Magnetic moments of NaFeF4 (P21/c)

The starting structure is Materials Project mp-18455.

Method
VASP relaxed the atoms and the lattice in PBE+U, with PBE PAW potentials (F, Na_pv, Fe_pv), a 520 eV cutoff, Gaussian smearing of 0.05 eV, U = 5.3 eV on Fe d and 3×4×3 k-points along the computed cell's own vectors. r2SCAN was run once at that geometry, with no U, from the same starting spins. The spins are collinear and spin–orbit coupling is left out, so no moment has an orbital part. An atom's moment is the part within a sphere round it, so the atoms' moments needn't add up to the cell's. In a test, such moments on V to Ni lay typically 0.2 to 0.4 μB from measured ordered moments. In a test, a search of spin orders like the one below ended with antiparallel spins for three in four known antiferromagnets, and with parallel ones for seven in eight ferromagnets.

Computing times, on virtual CPUs of a shared server
Method | k-points | Work | Runs | Total CPU time
PBE+U (VASP) | 3×4×3 | 1 cell of 24 atoms, relaxed | 7 | 3.3 h
r2SCAN (VASP) | 3×4×3 | 1 cell of 24 atoms, fixed geometry | 1 | 82 min
A total includes any relaxation, mostly from another method's geometry, and further runs for band edges, spin states, other properties or references, whose cells and meshes can differ.

The PBE+U formation energy is against the pure elements, each relaxed by the same method but with no U on Fe. It includes the fitted corrections of Wang et al. (2021) that the Materials Project uses: −0.462 eV for each F and −2.256 eV for each Fe. In a test on known compounds, such values lay typically 0.05 eV per atom from measured enthalpies, and over 0.18 in one case of ten. It doesn't show whether the crystal is stable against other compounds.

Structure
The crystal is monoclinic (P21/c). Its 24-atom cell in POSCAR format:
NaFeF4
1.0
8.0598 0 -0.0933
0 5.4153 0
-1.523 0 7.4907
F Na Fe
16 4 4
Direct
0.6832 0.5196 0.1281
0.3168 0.0196 0.3719
0.3168 0.4804 0.8719
0.6832 0.9804 0.6281
0.6319 0.0372 0.1859
0.3681 0.5372 0.3141
0.3681 0.9628 0.8141
0.6319 0.4628 0.6859
0.83 0.1509 0.9516
0.17 0.6509 0.5484
0.17 0.8491 0.0484
0.83 0.3491 0.4516
0.9679 0.5483 0.7898
0.0321 0.0483 0.7102
0.0321 0.4517 0.2102
0.9679 0.9517 0.2898
0.6309 0.7802 0.8908
0.3691 0.2802 0.6092
0.3691 0.2198 0.1092
0.6309 0.7198 0.3908
0.8277 0.2546 0.7012
0.1723 0.7546 0.7988
0.1723 0.7454 0.2988
0.8277 0.2454 0.2012

Spin moments in μB, in the same order of atoms:
PBE+U: −0.11 0.11 −0.11 0.11 −0.10 0.10 −0.10 0.10 0.00 0.00 0.00 0.00 0.00 0.00 0.00 0.00 0.00 0.00 0.00 0.00 4.41 −4.41 4.41 −4.41
r2SCAN: −0.14 0.14 −0.14 0.14 −0.12 0.12 −0.12 0.12 0.00 0.00 0.00 0.00 0.00 0.00 0.00 0.00 0.00 0.00 0.00 0.00 4.26 −4.26 4.26 −4.26

Results
Net spin moment of the 24-atom cell: PBE+U gives 0.00 μB, r2SCAN gives 0.00 μB
Formation energy: PBE+U gives −2.823 eV/atom
Volume: PBE+U gives 13.59 Å³ per atom

In PBE+U the state given has antiparallel spins that cancel, and a gap at the computed k-points. Its spins started with sizes of 5 μB on Fe. The crystal was first relaxed from a start with parallel spins, and two other patterns of signs were then tried at that geometry. The lower lay 58 meV per atom of Fe below the first state, so it was relaxed in its turn and is the one given. The first had parallel spins, with a net moment of 20.00 μB for this cell. An order that wasn't tried may lie lower. The relaxation kept the symmetry of the atoms and their starting spins. Any distortions of under 0.02 Å were then averaged out.